Relaxed structures: BaO

In BaO, one Ba atom in 18 was replaced by Sc or W. All runs used one cell of 36 atoms, in which the atoms and the lattice relaxed.

Sc substituting for Ba in BaO (P63/mmc), 1 in 18, relaxed in r2SCAN:
36
Lattice="-5.6258 -3.341 6.5675 0.0805 6.5426 6.5675 -5.6647 3.2705 -6.6363" pbc="T T T"
O -5.595 3.108 -3.247
Ba -7.378 4.34 -1.878
Ba -5.546 7.512 -1.878
Ba -3.762 4.367 -1.762
Ba -5.673 1.02 -1.668
Ba -9.455 1.066 -1.668
Ba -1.922 1.069 -1.704
O -7.6 -0.006 -0.016
O -5.652 3.241 -0.045
O -0.133 0.503 0.288
Ba -3.743 2.138 1.582
Ba -7.574 2.156 1.608
Ba -5.598 5.427 1.569
O -1.31 2.952 2.872
O -5.512 3.233 3.243
O -3.654 6.45 3.243
O -7.493 6.522 3.201
O -7.533 -0.044 3.277
O -9.213 3.244 3.321
O -3.701 -0.017 3.359
Ba -5.611 1.082 4.864
Ba -7.444 4.355 4.899
Ba -3.73 4.349 4.969
O -1.815 3.243 6.422
O -9.357 3.227 6.523
O -7.285 -0.188 6.589
O -5.577 3.272 6.586
O -3.721 6.487 6.586
O -4.227 -0.185 6.856
Sc -5.84 -1.022 7.745
Ba -7.447 2.125 8.149
Ba -3.705 2.121 8.227
Ba -9.378 5.433 8.176
Ba -5.589 5.422 8.214
Ba -1.788 5.441 8.227
O -5.56 3.166 9.926

Sc substituting for Ba in BaO (P63/mmc), 1 in 18, relaxed in PBEsol:
36
Lattice="-5.568 -3.2926 6.4916 0.0674 6.4683 6.4916 -5.5962 3.231 -6.5468" pbc="T T T"
O -5.536 3.106 -3.215
Ba -7.306 4.296 -1.837
Ba -5.496 7.432 -1.837
Ba -1.893 1.061 -1.672
Ba -3.725 4.319 -1.738
Ba -5.607 1.017 -1.647
Ba -9.348 1.058 -1.636
O -7.505 -0.006 -0.008
O -5.589 3.204 -0.04
O -0.116 0.484 0.279
Ba -7.485 2.135 1.594
Ba -3.699 2.118 1.571
Ba -5.541 5.367 1.557
O -1.325 2.933 2.868
O -7.453 -0.036 3.249
O -5.468 3.201 3.21
O -7.416 6.45 3.176
O -3.628 6.387 3.21
O -3.666 -0.013 3.317
O -9.148 3.201 3.276
Ba -5.556 1.069 4.819
Ba -7.374 4.307 4.845
Ba -3.699 4.304 4.909
O -1.809 3.213 6.358
O -7.195 -0.185 6.534
O -9.259 3.198 6.451
O -5.527 3.241 6.51
O -3.692 6.418 6.51
O -4.167 -0.181 6.77
Sc -5.757 -1.015 7.692
Ba -7.374 2.105 8.062
Ba -3.674 2.106 8.127
Ba -9.282 5.375 8.086
Ba -5.539 5.366 8.12
Ba -1.783 5.381 8.127
O -5.512 3.141 9.809

Sc substituting for Ba in BaO (P63/mmc), 1 in 18, relaxed in r2SCAN+D3(BJ):
36
Lattice="-5.6006 -3.3178 6.5407 0.073 6.5091 6.5407 -5.6365 3.2543 -6.6036" pbc="T T T"
O -5.575 3.124 -3.245
Ba -7.357 4.321 -1.854
Ba -5.53 7.486 -1.854
Ba -3.75 4.348 -1.752
Ba -5.644 1.022 -1.662
Ba -9.409 1.064 -1.656
Ba -1.909 1.068 -1.689
O -7.554 -0.007 -0.014
O -5.626 3.225 -0.045
O -0.119 0.492 0.285
Ba -7.537 2.147 1.603
Ba -3.722 2.13 1.579
Ba -5.576 5.402 1.565
O -1.324 2.948 2.878
O -5.498 3.222 3.23
O -3.649 6.425 3.23
O -7.463 6.492 3.196
O -7.499 -0.039 3.269
O -3.691 -0.015 3.34
O -9.204 3.223 3.296
Ba -5.589 1.076 4.851
Ba -7.417 4.334 4.879
Ba -3.713 4.327 4.939
O -1.812 3.229 6.405
O -9.316 3.217 6.496
O -7.239 -0.189 6.581
O -5.555 3.256 6.554
O -3.707 6.457 6.554
O -4.196 -0.186 6.826
Sc -5.796 -1.022 7.743
Ba -7.416 2.115 8.12
Ba -9.338 5.41 8.144
Ba -3.693 2.115 8.19
Ba -5.567 5.397 8.18
Ba -1.787 5.415 8.19
O -5.542 3.16 9.881

W substituting for Ba in BaO (P63/mmc), 1 in 18, spin-polarized, relaxed in r2SCAN:
{"group": "R3m", "cell": {"a": 11.258, "c": 19.578}, "sites": [["Ba", "3a", 0, 0, 0.0242], ["Ba", "3a", 0, 0, 0.3634], ["Ba", "9b", 0.1081, 0.2162, 0.5337], ["Ba", "9b", 0.1092, 0.2183, 0.1937], ["Ba", "9b", 0.1094, 0.2188, 0.8567], ["Ba", "18c", 0.0025, 0.3275, 0.6945], ["O", "9b", 0.1727, 0.0863, 0.6231], ["O", "9b", 0.1731, 0.0866, 0.7636], ["O", "9b", 0.2168, 0.1084, 0.1101], ["O", "9b", 0.2212, 0.4424, 0.1173], ["O", "9b", 0.2213, 0.4425, 0.6066], ["O", "9b", 0.2216, 0.1108, 0.2788], ["W", "3a", 0, 0, 0.6944]]}

W substituting for Ba in BaO (P63/mmc), 1 in 18, spin-polarized, relaxed in PBEsol:
{"group": "R3m", "cell": {"a": 11.163, "c": 19.29}, "sites": [["Ba", "3a", 0, 0, 0.3569], ["Ba", "3a", 0, 0, 0.697], ["Ba", "9b", 0.1081, 0.2162, 0.8675], ["Ba", "9b", 0.1089, 0.2178, 0.5268], ["Ba", "9b", 0.11, 0.22, 0.1898], ["Ba", "18c", 0.0025, 0.3298, 0.0278], ["O", "9b", 0.1678, 0.0839, 0.959], ["O", "9b", 0.1686, 0.0843, 0.0945], ["O", "9b", 0.2169, 0.1084, 0.443], ["O", "9b", 0.2214, 0.4427, 0.9397], ["O", "9b", 0.2214, 0.4428, 0.451], ["O", "9b", 0.2219, 0.111, 0.6124], ["W", "3a", 0, 0, 0.0281]]}

W substituting for Ba in BaO (P63/mmc), 1 in 18, spin-polarized, relaxed in r2SCAN+D3(BJ):
{"group": "R3m", "cell": {"a": 11.203, "c": 19.497}, "sites": [["Ba", "3a", 0, 0, 0.358], ["Ba", "3a", 0, 0, 0.6968], ["Ba", "9b", 0.1085, 0.2171, 0.8664], ["Ba", "9b", 0.1095, 0.219, 0.5276], ["Ba", "9b", 0.1095, 0.2191, 0.1902], ["Ba", "18c", 0.0026, 0.328, 0.0279], ["O", "9b", 0.1732, 0.0866, 0.9561], ["O", "9b", 0.1739, 0.0869, 0.0969], ["O", "9b", 0.2167, 0.1083, 0.4438], ["O", "9b", 0.2212, 0.4425, 0.4503], ["O", "9b", 0.2214, 0.4429, 0.94], ["O", "9b", 0.2221, 0.111, 0.6122], ["W", "3a", 0, 0, 0.0274]]}
